Relaxed structures: Cr2Se3

In Cr2Se3, one Cr atom in 16 (site 2 of 3) was replaced by Ni or Zn. All runs used one cell of 40 atoms, in which the atoms and the lattice relaxed.

Cr2Se3 (P-31c), spin-polarized, relaxed in PBEsol:
{"group": "P-31c", "cell": {"a": 6.235, "c": 11.464}, "sites": [["Cr", "2b", 0, 0, 0], ["Cr", "2d", "1/3", "2/3", 0.75], ["Cr", "4f", "1/3", "2/3", 0.0122], ["Se", "12i", 0.0109, 0.3378, 0.6216]]}

Ni substituting for Cr (site 2 of 3) in Cr2Se3 (P-31c), 1 in 16, spin-polarized, relaxed in PBEsol (doubtful):
{"group": "P312", "cell": {"a": 6.205, "c": 22.653}, "sites": [["Cr", "1d", "1/3", "2/3", 0.5], ["Cr", "2g", 0, 0, 0.1209], ["Cr", "2g", 0, 0, 0.3733], ["Cr", "2h", "1/3", "2/3", 0.125], ["Cr", "2h", "1/3", "2/3", 0.3675], ["Cr", "2i", "2/3", "1/3", 0.1154], ["Cr", "2i", "2/3", "1/3", 0.2456], ["Cr", "2i", "2/3", "1/3", 0.3789], ["Ni", "1c", "1/3", "2/3", 0], ["Se", "6l", 0.0062, 0.3339, 0.9391], ["Se", "6l", 0.0093, 0.3367, 0.4353], ["Se", "6l", 0.3354, 0.0067, 0.1836], ["Se", "6l", 0.3368, 0.0096, 0.6884]]}

Ni substituting for Cr (site 2 of 3) in Cr2Se3 (P-31c), 1 in 16, spin-polarized, relaxed in r2SCAN:
{"group": "P312", "cell": {"a": 6.331, "c": 23.391}, "sites": [["Cr", "1d", "1/3", "2/3", 0.5], ["Cr", "2g", 0, 0, 0.1232], ["Cr", "2g", 0, 0, 0.3741], ["Cr", "2h", "1/3", "2/3", 0.1271], ["Cr", "2h", "1/3", "2/3", 0.3674], ["Cr", "2i", "2/3", "1/3", 0.1161], ["Cr", "2i", "2/3", "1/3", 0.2476], ["Cr", "2i", "2/3", "1/3", 0.3806], ["Ni", "1c", "1/3", "2/3", 0], ["Se", "6l", 0.0133, 0.3385, 0.9369], ["Se", "6l", 0.0152, 0.3414, 0.4342], ["Se", "6l", 0.3411, 0.0153, 0.6859], ["Se", "6l", 0.3412, 0.0123, 0.1831]]}

Zn substituting for Cr (site 2 of 3) in Cr2Se3 (P-31c), 1 in 16, spin-polarized, relaxed in PBEsol:
{"group": "P312", "cell": {"a": 6.234, "c": 22.973}, "sites": [["Cr", "1d", "1/3", "2/3", 0.5], ["Cr", "2g", 0, 0, 0.1284], ["Cr", "2g", 0, 0, 0.3755], ["Cr", "2h", "1/3", "2/3", 0.1304], ["Cr", "2h", "1/3", "2/3", 0.3695], ["Cr", "2i", "2/3", "1/3", 0.1218], ["Cr", "2i", "2/3", "1/3", 0.2498], ["Cr", "2i", "2/3", "1/3", 0.3815], ["Se", "6l", 0.0046, 0.3305, 0.9322], ["Se", "6l", 0.0103, 0.3374, 0.4363], ["Se", "6l", 0.336, 0.0047, 0.189], ["Se", "6l", 0.3377, 0.011, 0.6848], ["Zn", "1c", "1/3", "2/3", 0]]}

Zn substituting for Cr (site 2 of 3) in Cr2Se3 (P-31c), 1 in 16, spin-polarized, relaxed in r2SCAN:
{"group": "P312", "cell": {"a": 6.328, "c": 23.661}, "sites": [["Cr", "1d", "1/3", "2/3", 0.5], ["Cr", "2g", 0, 0, 0.1277], ["Cr", "2g", 0, 0, 0.3755], ["Cr", "2h", "1/3", "2/3", 0.1312], ["Cr", "2h", "1/3", "2/3", 0.3689], ["Cr", "2i", "2/3", "1/3", 0.1207], ["Cr", "2i", "2/3", "1/3", 0.2501], ["Cr", "2i", "2/3", "1/3", 0.3819], ["Se", "6l", 0.0105, 0.3353, 0.9317], ["Se", "6l", 0.015, 0.3412, 0.435], ["Se", "6l", 0.3408, 0.0109, 0.1872], ["Se", "6l", 0.3411, 0.0153, 0.6837], ["Zn", "1c", "1/3", "2/3", 0]]}
